Relaxed structures: MnAsSe4

One point defect at a time was put into a sheet of MnAsSe4: Mn vacancy; Se-on-As antisite. The perfect cell has 36 atoms. Its lattice was held, and the atoms relaxed.

A sheet of MnAsSe4, spin-polarized, relaxed in r2SCAN:
36
Lattice="10.7529 6.271 0 -10.7529 6.271 0 0 0 15.9839" pbc="T T F"
Se -7.169 4.303 6.52
Se -3.584 4.303 6.52
Se 0 4.303 6.52
Se 3.584 4.303 6.52
Se 7.169 4.303 6.52
Se 0 10.574 6.52
Se -8.961 7.246 6.579
Se -5.376 7.246 6.579
Se -1.792 7.246 6.579
Se 1.792 7.246 6.579
Se 5.376 7.246 6.579
Se 8.961 7.246 6.579
Mn 0 0 7.992
As -5.376 3.136 7.992
As -1.792 3.136 7.992
As 1.792 3.136 7.992
As 5.376 3.136 7.992
Mn -7.169 6.271 7.992
Mn -3.584 6.271 7.992
Mn 0 6.271 7.992
Mn 3.584 6.271 7.992
Mn 7.169 6.271 7.992
As -1.792 9.407 7.992
As 1.792 9.407 7.992
Se -8.961 5.296 9.405
Se -5.376 5.296 9.405
Se -1.792 5.296 9.405
Se 1.792 5.296 9.405
Se 5.376 5.296 9.405
Se 8.961 5.296 9.405
Se 0 1.968 9.464
Se -7.169 8.239 9.464
Se -3.584 8.239 9.464
Se 0 8.239 9.464
Se 3.584 8.239 9.464
Se 7.169 8.239 9.464

A neutral Mn vacancy in a sheet of MnAsSe4, 36-atom cell, spin-polarized, relaxed in r2SCAN:
35
Lattice="10.7529 6.271 0 -10.7529 6.271 0 0 0 15.9839" pbc="T T F"
Se -7.193 4.304 6.521
Se -3.598 4.314 6.526
Se 0 4.279 6.519
Se 3.598 4.314 6.526
Se 7.193 4.304 6.521
Se -8.74 7.326 6.492
Se 8.74 7.326 6.492
Se -5.348 7.249 6.57
Se 5.348 7.249 6.57
Se -1.773 7.269 6.587
Se 1.773 7.269 6.587
Se 0 10.563 6.565
As -1.745 3.031 7.987
As 1.745 3.031 7.987
As -5.376 3.136 7.992
As 5.376 3.136 7.992
Mn -7.196 6.271 7.992
Mn -3.574 6.271 7.992
Mn 0 6.271 7.992
Mn 3.574 6.271 7.992
Mn 7.196 6.271 7.992
As -1.745 9.511 7.997
As 1.745 9.511 7.997
Se 0 1.979 9.419
Se -5.348 5.293 9.414
Se -1.773 5.273 9.397
Se 1.773 5.273 9.397
Se 5.348 5.293 9.414
Se -8.74 5.216 9.492
Se 8.74 5.216 9.492
Se -7.193 8.238 9.463
Se -3.598 8.228 9.458
Se 3.598 8.228 9.458
Se 7.193 8.238 9.463
Se 0 8.263 9.465

A neutral Mn vacancy in a sheet of MnAsSe4, 36-atom cell, spin-polarized, relaxed in PBEsol:
35
Lattice="10.4887 6.2315 0 -10.4887 6.2315 0 0 0 15.9839" pbc="T T F"
Se -6.944 4.349 6.508
Se 6.944 4.349 6.508
Se -8.456 7.267 6.541
Se 8.456 7.267 6.541
Se 0 10.686 6.518
Se -3.485 4.331 6.556
Se 0 4.259 6.594
Se 3.485 4.331 6.556
Se -5.166 7.212 6.597
Se -1.709 7.214 6.582
Se 1.709 7.214 6.582
Se 5.166 7.212 6.597
As -1.694 9.485 7.895
As 1.694 9.485 7.895
As -5.244 3.116 7.992
As 5.244 3.116 7.992
Mn -6.994 6.231 7.992
Mn -3.447 6.231 7.992
Mn 0 6.231 7.992
Mn 3.447 6.231 7.992
Mn 6.994 6.231 7.992
As -1.694 2.978 8.089
As 1.694 2.978 8.089
Se -8.456 5.196 9.443
Se -1.709 5.249 9.402
Se 1.709 5.249 9.402
Se 8.456 5.196 9.443
Se -5.166 5.251 9.387
Se 5.166 5.251 9.387
Se -3.485 8.132 9.428
Se 3.485 8.132 9.428
Se 0 8.204 9.39
Se 0 1.777 9.466
Se -6.944 8.114 9.476
Se 6.944 8.114 9.476

A neutral Se-on-As antisite in a sheet of MnAsSe4, 36-atom cell, spin-polarized, relaxed in r2SCAN:
36
Lattice="10.7529 6.271 0 -10.7529 6.271 0 0 0 15.9839" pbc="T T F"
Se -7.164 4.296 6.519
Se -3.597 4.309 6.515
Se -0.029 4.309 6.507
Se 3.613 4.309 6.507
Se 7.181 4.309 6.515
Se -0.005 10.567 6.519
Se -8.961 7.211 6.558
Se -5.376 7.246 6.577
Se -1.795 7.248 6.576
Se 1.792 7.244 6.58
Se 5.379 7.248 6.576
Se 8.96 7.246 6.577
As -5.371 3.136 7.992
As -1.798 3.136 7.992
Se 1.792 3.136 7.992
Mn -7.16 6.26 7.99
Mn -3.584 6.271 7.992
Mn -0.008 6.282 7.994
Mn 3.593 6.282 7.994
Mn 7.169 6.271 7.992
As -5.37 9.407 7.992
As -1.797 9.407 7.992
As 1.792 9.407 7.992
Mn -0.008 12.531 7.99
Se -8.961 5.298 9.404
Se -5.374 5.294 9.408
Se -1.793 5.296 9.407
Se 1.792 5.331 9.426
Se 5.377 5.296 9.407
Se 8.958 5.294 9.408
Se -0.029 1.962 9.477
Se -7.14 8.233 9.477
Se -3.572 8.233 9.469
Se -0.005 8.246 9.465
Se 3.589 8.246 9.465
Se 7.156 8.233 9.469

A neutral Se-on-As antisite in a sheet of MnAsSe4, 36-atom cell, spin-polarized, relaxed in PBEsol:
36
Lattice="10.4887 6.2315 0 -10.4887 6.2315 0 0 0 15.9839" pbc="T T F"
Se -6.989 4.311 6.531
Se -3.496 4.316 6.531
Se -0.017 4.326 6.522
Se 3.513 4.326 6.522
Se 6.992 4.316 6.531
Se -0.003 10.542 6.531
Se -8.741 7.164 6.577
Se -5.243 7.202 6.597
Se -1.75 7.203 6.591
Se 1.748 7.208 6.6
Se 5.246 7.203 6.591
Se 8.739 7.202 6.597
As -5.236 3.116 7.992
As -1.746 3.116 7.992
Se 1.748 3.116 7.992
As 5.242 3.116 7.992
Mn -6.982 6.213 7.991
Mn -3.496 6.231 7.992
Mn 6.992 6.231 7.992
Mn -0.01 6.25 7.993
Mn 3.507 6.25 7.993
As -1.757 9.347 7.992
As 1.748 9.347 7.992
Mn -0.01 12.444 7.991
Se -8.741 5.254 9.384
Se -5.242 5.26 9.393
Se -1.75 5.261 9.387
Se 1.748 5.299 9.407
Se 5.246 5.261 9.387
Se 8.739 5.26 9.393
Se -0.017 1.906 9.462
Se -6.976 8.137 9.462
Se -3.496 8.147 9.453
Se 6.993 8.147 9.453
Se -0.003 8.152 9.453
Se 3.5 8.152 9.453
